Relaxed structures: ScInN2

The amount of C in ScInN2 was varied, by putting it in place of one N atom (site 5 of 6) in cells of 24 and 12 atoms. In each cell the atoms and the lattice relaxed.

C substituting for N (site 5 of 6) in ScInN2 (Pmm2), 8.33% C, spin-polarized, relaxed in r2SCAN (VASP):
24
Lattice="-3.2513 4.6423 0 -3.2513 -4.6423 0 -3.2513 0 9.7085" pbc="T T T"
N -3.251 -2.321 0.003
N -3.251 2.321 0.003
Sc -4.877 -2.358 1.612
C -4.877 0 1.599
N -1.626 0 1.602
Sc -4.877 2.358 1.612
N -3.251 -2.321 3.218
In -6.49 0 3.244
In -3.264 0 3.244
N -3.251 2.321 3.218
In -4.877 -2.32 4.888
N -8.128 0 4.874
N -4.877 0 4.936
In -4.877 2.32 4.888
Sc -6.502 0 6.48
Sc -3.252 0 6.48
N -6.503 -2.321 6.567
N -6.503 2.321 6.567
N -8.128 0 7.963
N -4.877 0 8.018
Sc -4.877 -2.326 8.083
Sc -4.877 2.326 8.083
In -6.515 0 9.662
In -3.239 0 9.662

C substituting for N (site 5 of 6) in ScInN2 (Pmm2), 8.33% C, spin-polarized, relaxed in PBEsol (GPAW):
24
Lattice="-3.2296 4.6105 0 -3.2296 -4.6105 0 -3.2296 0 9.6269" pbc="T T T"
N -3.23 -2.305 0.006
N -3.23 2.305 0.006
Sc -4.844 -2.342 1.598
C -4.844 0 1.581
N -1.615 0 1.584
Sc -4.844 2.342 1.598
N -3.23 -2.305 3.188
In -6.445 0 3.212
In -3.244 0 3.212
N -3.23 2.305 3.188
N -8.074 0 4.836
In -4.844 -2.304 4.852
N -4.844 0 4.899
In -4.844 2.304 4.852
Sc -6.458 0 6.426
Sc -3.231 0 6.426
N -6.459 -2.305 6.527
N -6.459 2.305 6.527
N -8.074 0 7.882
N -4.844 0 7.937
Sc -4.844 -2.311 8.017
Sc -4.844 2.311 8.017
In -6.472 0 9.575
In -3.217 0 9.575

C substituting for N (site 5 of 6) in ScInN2 (Pmm2), 16.7% C, spin-polarized, relaxed in r2SCAN (VASP):
12
Lattice="3.2395 0 0 0 4.6831 0 0 0 9.7456" pbc="T T T"
C 1.62 0 1.608
Sc 1.62 2.342 1.616
N 0 2.342 3.239
In 0 0 3.281
N 1.62 0 4.939
In 1.62 2.342 4.911
Sc 0 0 6.504
N 0 2.342 6.588
N 1.62 0 8.012
Sc 1.62 2.342 8.109
In 0 0 9.676
N 0 2.342 9.736

C substituting for N (site 5 of 6) in ScInN2 (Pmm2), 16.7% C, spin-polarized, relaxed in PBEsol (GPAW) (doubtful):
12
Lattice="3.2204 0 0 0 4.6447 0 0 0 9.6604" pbc="T T T"
C 1.61 0 1.59
Sc 1.61 2.322 1.6
In 0 0 3.242
N 0 2.322 3.207
N 1.61 0 4.899
In 1.61 2.322 4.872
Sc 0 0 6.448
N 0 2.322 6.547
N 1.61 0 7.928
Sc 1.61 2.322 8.04
In 0 0 9.592
N 0 2.322 9.658
